Relaxed structures: GdCo2Ge2

One point defect at a time was put into GdCo2Ge2: Co vacancy; Ar interstitial. The perfect cell has 30 atoms. Its lattice was held, and the atoms relaxed.

GdCo2Ge2 (I4/mmm), spin-polarized, relaxed in r2SCAN:
{"group": "I4/mmm", "cell": {"a": 3.934, "c": 10.157}, "sites": [["Co", "4d", 0, 0.5, 0.25], ["Gd", "2a", 0, 0, 0], ["Ge", "4e", 0, 0, 0.3706]]}

A neutral Co vacancy in GdCo2Ge2 (I4/mmm), 30-atom cell, spin-polarized, relaxed in PBEsol:
{"group": "C222", "cell": {"a": 5.529, "b": 16.586, "c": 10.083}, "sites": [["Co", "2a", 0, 0, 0], ["Co", "2b", 0, 0.5, 0], ["Co", "2c", 0, 0.5, 0.5], ["Co", "4g", 0, 0.1655, 0], ["Co", "4g", 0, 0.3343, 0], ["Co", "4h", 0, 0.1725, 0.5], ["Co", "4h", 0, 0.337, 0.5], ["Gd", "4k", 0.25, 0.25, 0.7469], ["Gd", "8l", 0.244, 0.4166, 0.2524], ["Ge", "4k", 0.25, 0.25, 0.1199], ["Ge", "4k", 0.25, 0.25, 0.3769], ["Ge", "8l", 0.2232, 0.0768, 0.6058], ["Ge", "8l", 0.2484, 0.083, 0.875]]}

A neutral Co vacancy in GdCo2Ge2 (I4/mmm), 30-atom cell, spin-polarized, relaxed in r2SCAN (doubtful):
29
Lattice="3.9344 3.9344 0 -7.8688 3.9344 0 0 0 10.1569" pbc="T T T"
Ge -1.967 1.967 1.31
Ge -5.904 5.894 1.271
Ge -1.965 5.91 1.271
Co -3.945 1.977 2.54
Co 0.01 1.957 2.54
Co -5.902 3.934 2.54
Co -1.974 3.942 2.539
Co 1.974 3.927 2.539
Co -3.934 5.902 2.541
Ge -7.863 3.938 3.803
Ge -3.941 3.931 3.803
Ge 0 3.934 3.767
Gd -1.967 1.967 5.11
Gd -5.882 5.916 5.107
Gd -1.987 5.888 5.107
Ge 0 3.934 6.377
Ge -4.077 3.912 6.53
Ge -7.726 3.957 6.53
Co -0.057 2.027 7.619
Co 2.003 3.897 7.622
Co -2.003 3.972 7.622
Co 0.057 5.842 7.619
Co -3.934 5.902 7.614
Ge -5.922 5.751 8.704
Ge -1.947 6.053 8.704
Ge -1.967 1.967 8.859
Gd 0 3.934 10.128
Gd -3.916 3.954 10.128
Gd -3.952 7.849 10.128
